Relaxed structures: LaYAl2O6

In LaYAl2O6, one Al atom in 8 was replaced by Cd, Sn or Pb. All runs used one cell of 40 atoms, in which the atoms and the lattice relaxed.

Sn substituting for Al in LaYAl2O6 (R32), 1 in 8, spin-polarized, relaxed in PBEsol (GPAW):
{"group": "R3", "cell": {"a": 10.791, "c": 13.045}, "sites": [["Al", "3a", 0, 0, 0.7487], ["Al", "9b", 0.0014, 0.5015, 0.2509], ["Al", "9b", 0.1668, 0.336, 0.0829], ["La", "3a", 0, 0, 0.9994], ["La", "9b", 0.1674, 0.3432, 0.3305], ["O", "9b", 0.0125, 0.2132, 0.4925], ["O", "9b", 0.0148, 0.282, 0.983], ["O", "9b", 0.032, 0.1943, 0.1661], ["O", "9b", 0.0512, 0.6763, 0.1771], ["O", "9b", 0.0728, 0.9, 0.6741], ["O", "9b", 0.114, 0.6723, 0.6747], ["O", "9b", 0.1662, 0.0658, 0.8341], ["O", "9b", 0.1668, 0.123, 0.3406], ["Sn", "3a", 0, 0, 0.2362], ["Y", "3a", 0, 0, 0.4808], ["Y", "9b", 0.0241, 0.517, 0.505]]}
